Relaxed structures: YZrZnCd

In YZrZnCd, every Y atom was replaced by Sc, La or Lu. Each began in the structure of YZrZnCd, and the atoms and the lattice relaxed within its symmetry.

YZrZnCd (I4/mmm), relaxed in vdW-DF-cx (VASP):
{"group": "I4/mmm", "cell": {"a": 4.955, "c": 13.975}, "sites": [["Cd", "4e", 0, 0, 0.1333], ["Y", "4c", 0, 0.5, 0], ["Zn", "4e", 0, 0, 0.3628], ["Zr", "4d", 0, 0.5, 0.25]]}

YZrZnCd (I4/mmm), relaxed in MS-PBEl (VASP):
{"group": "I4/mmm", "cell": {"a": 4.999, "c": 14.215}, "sites": [["Cd", "4e", 0, 0, 0.1341], ["Y", "4c", 0, 0.5, 0], ["Zn", "4e", 0, 0, 0.3619], ["Zr", "4d", 0, 0.5, 0.25]]}

YZrZnCd (I4/mmm), relaxed in r2SCAN+SOC (our DFT code):
{"group": "I4/mmm", "cell": {"a": 4.983, "c": 14.212}, "sites": [["Cd", "4e", 0, 0, 0.1337], ["Y", "4c", 0, 0.5, 0], ["Zn", "4e", 0, 0, 0.3621], ["Zr", "4d", 0, 0.5, 0.25]]}

YZrZnCd (I4/mmm), relaxed in HSE12s (our DFT code):
{"group": "I4/mmm", "cell": {"a": 4.983, "c": 14.448}, "sites": [["Cd", "4e", 0, 0, 0.1337], ["Y", "4c", 0, 0.5, 0], ["Zn", "4e", 0, 0, 0.3628], ["Zr", "4d", 0, 0.5, 0.25]]}

ScZrZnCd (I4/mmm), relaxed in PBEsol (our DFT code):
{"group": "I4/mmm", "cell": {"a": 4.69, "c": 14.169}, "sites": [["Cd", "4e", 0, 0, 0.1204], ["Sc", "4c", 0, 0.5, 0], ["Zn", "4e", 0, 0, 0.3766], ["Zr", "4d", 0, 0.5, 0.25]]}

ScZrZnCd (I4/mmm), relaxed in r2SCAN+SOC (our DFT code):
{"group": "I4/mmm", "cell": {"a": 4.749, "c": 14.237}, "sites": [["Cd", "4e", 0, 0, 0.1204], ["Sc", "4c", 0, 0.5, 0], ["Zn", "4e", 0, 0, 0.3765], ["Zr", "4d", 0, 0.5, 0.25]]}

ScZrZnCd (I4/mmm), relaxed in HSE06 (our DFT code):
{"group": "I4/mmm", "cell": {"a": 4.755, "c": 14.346}, "sites": [["Cd", "4e", 0, 0, 0.1212], ["Sc", "4c", 0, 0.5, 0], ["Zn", "4e", 0, 0, 0.3755], ["Zr", "4d", 0, 0.5, 0.25]]}

LaZrZnCd (I4/mmm), relaxed in PBEsol (our DFT code):
{"group": "I4/mmm", "cell": {"a": 4.949, "c": 14.929}, "sites": [["Cd", "4e", 0, 0, 0.1432], ["La", "4c", 0, 0.5, 0], ["Zn", "4e", 0, 0, 0.3518], ["Zr", "4d", 0, 0.5, 0.25]]}

LaZrZnCd (I4/mmm), relaxed in r2SCAN+SOC (our DFT code):
{"group": "I4/mmm", "cell": {"a": 5.02, "c": 15.094}, "sites": [["Cd", "4e", 0, 0, 0.144], ["La", "4c", 0, 0.5, 0], ["Zn", "4e", 0, 0, 0.3505], ["Zr", "4d", 0, 0.5, 0.25]]}

LaZrZnCd (I4/mmm), relaxed in HSE06 (our DFT code):
{"group": "I4/mmm", "cell": {"a": 5.052, "c": 15.071}, "sites": [["Cd", "4e", 0, 0, 0.1444], ["La", "4c", 0, 0.5, 0], ["Zn", "4e", 0, 0, 0.351], ["Zr", "4d", 0, 0.5, 0.25]]}

LuZrZnCd (I4/mmm), relaxed in PBEsol (our DFT code):
{"group": "I4/mmm", "cell": {"a": 4.827, "c": 14.132}, "sites": [["Cd", "4e", 0, 0, 0.128], ["Lu", "4c", 0, 0.5, 0], ["Zn", "4e", 0, 0, 0.3693], ["Zr", "4d", 0, 0.5, 0.25]]}

LuZrZnCd (I4/mmm), relaxed in vdW-DF-cx (VASP):
{"group": "I4/mmm", "cell": {"a": 4.833, "c": 14.175}, "sites": [["Cd", "4e", 0, 0, 0.1277], ["Lu", "4c", 0, 0.5, 0], ["Zn", "4e", 0, 0, 0.3697], ["Zr", "4d", 0, 0.5, 0.25]]}

LuZrZnCd (I4/mmm), relaxed in MS-PBEl (VASP):
{"group": "I4/mmm", "cell": {"a": 4.882, "c": 14.269}, "sites": [["Cd", "4e", 0, 0, 0.1277], ["Lu", "4c", 0, 0.5, 0], ["Zn", "4e", 0, 0, 0.3714], ["Zr", "4d", 0, 0.5, 0.25]]}

LuZrZnCd (I4/mmm), relaxed in r2SCAN+SOC (our DFT code):
{"group": "I4/mmm", "cell": {"a": 4.85, "c": 14.386}, "sites": [["Cd", "4e", 0, 0, 0.1271], ["Lu", "4c", 0, 0.5, 0], ["Zn", "4e", 0, 0, 0.3703], ["Zr", "4d", 0, 0.5, 0.25]]}

LuZrZnCd (I4/mmm), relaxed in HSE12s (our DFT code):
{"group": "I4/mmm", "cell": {"a": 4.885, "c": 14.612}, "sites": [["Cd", "4e", 0, 0, 0.1292], ["Lu", "4c", 0, 0.5, 0], ["Zn", "4e", 0, 0, 0.3679], ["Zr", "4d", 0, 0.5, 0.25]]}

LuZrZnCd (I4/mmm), relaxed in HSE06 (our DFT code):
{"group": "I4/mmm", "cell": {"a": 4.873, "c": 14.552}, "sites": [["Cd", "4e", 0, 0, 0.1288], ["Lu", "4c", 0, 0.5, 0], ["Zn", "4e", 0, 0, 0.3683], ["Zr", "4d", 0, 0.5, 0.25]]}

ScZrZnCd (I4/mmm), held on the lattice of YZrZnCd, relaxed in r2SCAN (our DFT code):
{"group": "I4/mmm", "cell": {"a": 4.986, "c": 14.207}, "sites": [["Cd", "4e", 0, 0, 0.1218], ["Sc", "4c", 0, 0.5, 0], ["Zn", "4e", 0, 0, 0.3745], ["Zr", "4d", 0, 0.5, 0.25]]}

ScZrZnCd (I4/mmm), held on the lattice of YZrZnCd, relaxed in PBEsol (our DFT code):
{"group": "I4/mmm", "cell": {"a": 4.948, "c": 13.95}, "sites": [["Cd", "4e", 0, 0, 0.1222], ["Sc", "4c", 0, 0.5, 0], ["Zn", "4e", 0, 0, 0.374], ["Zr", "4d", 0, 0.5, 0.25]]}

ScZrZnCd (I4/mmm), held on the lattice of YZrZnCd, relaxed in r2SCAN+SOC (our DFT code):
{"group": "I4/mmm", "cell": {"a": 4.983, "c": 14.212}, "sites": [["Cd", "4e", 0, 0, 0.1218], ["Sc", "4c", 0, 0.5, 0], ["Zn", "4e", 0, 0, 0.3745], ["Zr", "4d", 0, 0.5, 0.25]]}

ScZrZnCd (I4/mmm), held on the lattice of YZrZnCd, relaxed in HSE06 (our DFT code):
{"group": "I4/mmm", "cell": {"a": 4.972, "c": 14.41}, "sites": [["Cd", "4e", 0, 0, 0.1223], ["Sc", "4c", 0, 0.5, 0], ["Zn", "4e", 0, 0, 0.374], ["Zr", "4d", 0, 0.5, 0.25]]}
